Relaxed structures: TaNbAl6

One point defect at a time was put into TaNbAl6: Al vacancy (next to 8 Al, 2 Nb and 2 Ta); Al vacancy (next to 8 Al, 3 Nb and 1 Ta); Nb-on-Al antisite (next to 8 Al, 3 Nb and 1 Ta). The perfect cell has 24 atoms. Its lattice was held, and the atoms relaxed.

TaNbAl6 (C2/m), relaxed in PBEsol (GPAW):
{"group": "C2/m", "cell": {"a": 9.36, "b": 3.83, "c": 7.659, "beta": 114.15}, "sites": [["Al", "4i", 0.0003, 0.5, 0.2508], ["Al", "4i", 0.2497, 0, 0.3745], ["Al", "4i", 0.2497, 0.5, 0.1246], ["Nb", "2c", 0, 0, 0.5], ["Ta", "2a", 0, 0, 0]]}

A neutral Al vacancy (next to 8 Al, 2 Nb and 2 Ta) in TaNbAl6 (C2/m), 24-atom cell, relaxed in PBEsol (GPAW):
23
Lattice="-4.6801 -5.7449 -0.0099 -4.6801 5.7449 -0.0099 3.1487 0 -6.9823" pbc="T T T"
Ta -1.544 -1.933 -6.968
Ta -1.544 1.933 -6.968
Al 0.372 0 -6.17
Al -4.263 -1.911 -6.128
Al -4.263 1.911 -6.128
Al -2.32 -3.844 -5.239
Al -2.319 0 -5.235
Al -2.32 3.844 -5.239
Al -0.376 -1.91 -4.369
Al -0.376 1.91 -4.369
Al -5.01 0 -4.33
Nb -3.093 -1.937 -3.528
Nb -7.773 0 -3.492
Nb -3.093 1.937 -3.528
Al -5.792 -1.894 -2.606
Al -1.222 0 -2.62
Al -5.792 1.894 -2.606
Al -3.892 -3.804 -1.764
Al -3.892 3.804 -1.764
Al -1.992 -1.896 -0.901
Al -6.564 0 -0.886
Al -1.992 1.896 -0.901
Ta -0.012 0 -0.02

A neutral Al vacancy (next to 8 Al, 3 Nb and 1 Ta) in TaNbAl6 (C2/m), 24-atom cell, relaxed in PBEsol (GPAW):
23
Lattice="-4.6801 -5.7449 -0.0099 -4.6801 5.7449 -0.0099 3.1487 0 -6.9823" pbc="T T T"
Ta -6.186 0 -6.953
Al -4.263 -1.976 -6.133
Al 0.423 0 -6.118
Al -4.263 1.976 -6.133
Al -2.314 -3.82 -5.25
Al -2.314 3.82 -5.25
Al -2.288 0 -5.156
Al -5.038 0 -4.389
Al -0.418 -1.822 -4.286
Al -0.418 1.822 -4.286
Nb -3.153 -1.969 -3.509
Nb -7.734 0 -3.529
Nb -3.153 1.969 -3.509
Al -5.846 -1.92 -2.627
Al -5.846 1.92 -2.627
Al -3.951 -3.894 -1.775
Al -3.812 0 -1.794
Al -3.951 3.894 -1.775
Al -1.913 -1.819 -0.969
Al -1.913 1.819 -0.969
Al -6.613 0 -0.859
Ta -4.676 -1.901 -0.02
Ta -4.676 1.901 -0.02

A neutral Nb-on-Al antisite (next to 8 Al, 3 Nb and 1 Ta) in TaNbAl6 (C2/m), 24-atom cell, relaxed in PBEsol (GPAW):
24
Lattice="-4.6801 -5.7449 -0.0099 -4.6801 5.7449 -0.0099 3.1487 0 -6.9823" pbc="T T T"
Ta -1.542 -1.918 -6.985
Ta -1.542 1.918 -6.985
Al -4.264 -1.904 -6.152
Al -4.264 1.904 -6.152
Al 0.376 0 -6.124
Al -2.317 -3.822 -5.245
Al -2.287 0 -5.234
Al -2.317 3.822 -5.245
Al -0.361 -1.957 -4.39
Al -5.075 0 -4.386
Al -0.361 1.957 -4.39
Nb -3.075 -1.899 -3.501
Nb 1.553 0 -3.505
Nb -3.075 1.899 -3.501
Al -5.829 -1.903 -2.605
Nb -1.14 0 -2.625
Al -5.829 1.903 -2.605
Al -3.927 -3.829 -1.768
Al -3.927 3.829 -1.768
Al -3.846 0 -1.741
Al -1.96 -1.935 -0.856
Al -6.606 0 -0.873
Al -1.96 1.935 -0.856
Ta -0.029 0 -0.008
